Relaxed structures: VGaO2

The outermost plane of Ga on both faces of a (11-20) film of VGaO2 was replaced by Al or In. The film has 24 atoms in its cell. They relaxed, at the in-plane lattice that an earlier step gave it.

A (11-20) film of VGaO2, about 8 Å thick (on the ordered crystal's own axes), relaxed in PBEsol:
24
Lattice="6.7055 -0.0015 0 -1.1329 4.6398 0 0 0 19.8976" pbc="T T F"
O 4.059 1.688 6.437
O 1.513 2.95 6.437
V 3.353 -0.001 6.785
Ga -0.566 2.32 6.759
Ga 0 0 7.6
V 2.786 2.319 7.74
O 1.942 0.528 7.854
O 3.63 4.11 7.854
V 3.353 -0.001 9.102
O 3.995 1.806 9.252
O 1.578 2.833 9.252
Ga -0.566 2.32 9.457
Ga 0 0 10.441
O 2.144 0.513 10.646
O 3.429 4.126 10.646
V 2.786 2.319 10.796
O 4.197 1.79 12.044
O 1.376 2.848 12.044
V 3.353 -0.001 12.158
Ga -0.566 2.32 12.298
Ga 0 0 13.139
V 2.786 2.319 13.113
O 2.08 0.63 13.461
O 3.493 4.008 13.461

A (11-20) film of VGaO2, about 8 Å thick (on the ordered crystal's own axes), relaxed in r2SCAN:
24
Lattice="6.7055 -0.0015 0 -1.1329 4.6398 0 0 0 19.8976" pbc="T T F"
O 4.054 1.683 6.411
O 1.518 2.955 6.411
Ga -0.566 2.32 6.71
V 3.353 -0.001 6.776
Ga 0 0 7.442
V 2.786 2.319 7.732
O 1.924 0.516 7.845
O 3.649 4.122 7.845
V 3.353 -0.001 9.086
O 3.992 1.802 9.25
O 1.581 2.836 9.25
Ga -0.566 2.32 9.443
Ga 0 0 10.455
O 2.147 0.516 10.648
O 3.425 4.122 10.648
V 2.786 2.319 10.811
O 4.215 1.802 12.053
O 1.357 2.836 12.053
V 3.353 -0.001 12.166
Ga -0.566 2.32 12.455
V 2.786 2.319 13.121
Ga 0 0 13.188
O 2.085 0.635 13.486
O 3.488 4.003 13.486

A (11-20) film of VGaO2, about 8 Å thick (on the ordered crystal's own axes), with Al for the outermost Ga, relaxed in PBEsol:
24
Lattice="6.7055 -0.0015 0 -1.1329 4.6398 0 0 0 20.0249" pbc="T T F"
O 4.236 1.728 6.549
O 1.337 2.91 6.549
V 3.353 -0.001 6.842
Al -0.566 2.32 6.824
Ga 0 0 7.84
V 2.786 2.319 7.792
O 1.955 0.535 7.93
O 3.618 4.103 7.93
V 3.353 -0.001 9.154
O 3.989 1.809 9.318
O 1.584 2.829 9.318
Ga -0.566 2.32 9.444
Ga 0 0 10.581
O 2.15 0.509 10.707
O 3.422 4.129 10.707
V 2.786 2.319 10.871
O 4.184 1.783 12.095
O 1.388 2.855 12.095
V 3.353 -0.001 12.233
Ga -0.566 2.32 12.185
Al 0 0 13.201
V 2.786 2.319 13.183
O 1.904 0.59 13.475
O 3.669 4.048 13.475

A (11-20) film of VGaO2, about 8 Å thick (on the ordered crystal's own axes), with Al for the outermost Ga, relaxed in r2SCAN:
24
Lattice="6.7055 -0.0015 0 -1.1329 4.6398 0 0 0 20.0249" pbc="T T F"
O 4.271 1.745 6.522
O 1.302 2.894 6.522
V 3.353 -0.001 6.833
Al -0.566 2.32 6.821
V 2.786 2.319 7.752
Ga 0 0 7.854
O 1.951 0.535 7.938
O 3.621 4.103 7.938
V 3.353 -0.001 9.144
O 3.983 1.801 9.307
O 1.59 2.838 9.307
Ga -0.566 2.32 9.431
Ga 0 0 10.594
O 2.157 0.518 10.718
O 3.416 4.121 10.718
V 2.786 2.319 10.881
O 4.188 1.783 12.087
O 1.385 2.855 12.087
Ga -0.566 2.32 12.171
V 3.353 -0.001 12.273
Al 0 0 13.204
V 2.786 2.319 13.192
O 1.868 0.574 13.503
O 3.704 4.064 13.503

A (11-20) film of VGaO2, about 8 Å thick (on the ordered crystal's own axes), with In for the outermost Ga, spin-polarized, relaxed in PBEsol:
24
Lattice="6.7055 -0.0015 0 -1.1329 4.6398 0 0 0 20.0249" pbc="T T F"
O 3.954 1.655 6.4
O 1.619 2.984 6.4
In -0.566 2.32 6.516
V 3.353 -0.001 6.836
V 2.786 2.319 7.82
Ga 0 0 7.94
O 1.949 0.518 7.913
O 3.624 4.12 7.913
V 3.353 -0.001 9.169
O 4.003 1.812 9.303
O 1.57 2.826 9.303
Ga -0.566 2.32 9.395
Ga 0 0 10.63
O 2.136 0.506 10.722
O 3.436 4.132 10.722
V 2.786 2.319 10.856
O 4.19 1.8 12.111
Ga -0.566 2.32 12.085
O 1.383 2.838 12.111
V 3.353 -0.001 12.205
V 2.786 2.319 13.189
In 0 0 13.509
O 2.185 0.664 13.625
O 3.387 3.974 13.625

A (11-20) film of VGaO2, about 8 Å thick (on the ordered crystal's own axes), with In for the outermost Ga, spin-polarized, relaxed in r2SCAN (doubtful):
24
Lattice="6.7055 -0.0015 0 -1.1329 4.6398 0 0 0 20.0249" pbc="T T F"
O 3.965 1.62 6.15
O 1.607 3.018 6.15
In -0.566 2.32 6.487
V 3.353 -0.001 6.606
V 2.786 2.319 7.643
O 2.065 0.496 7.842
O 3.508 4.142 7.842
Ga 0 0 7.922
O 4.027 1.817 9.185
O 1.546 2.821 9.185
V 3.353 -0.001 9.369
Ga -0.566 2.32 9.374
Ga 0 0 10.651
V 2.786 2.319 10.655
O 2.112 0.502 10.84
O 3.46 4.137 10.84
Ga -0.566 2.32 12.103
O 4.074 1.822 12.183
O 1.499 2.816 12.183
V 3.353 -0.001 12.382
V 2.786 2.319 13.419
In 0 0 13.538
O 2.174 0.698 13.875
O 3.399 3.94 13.875
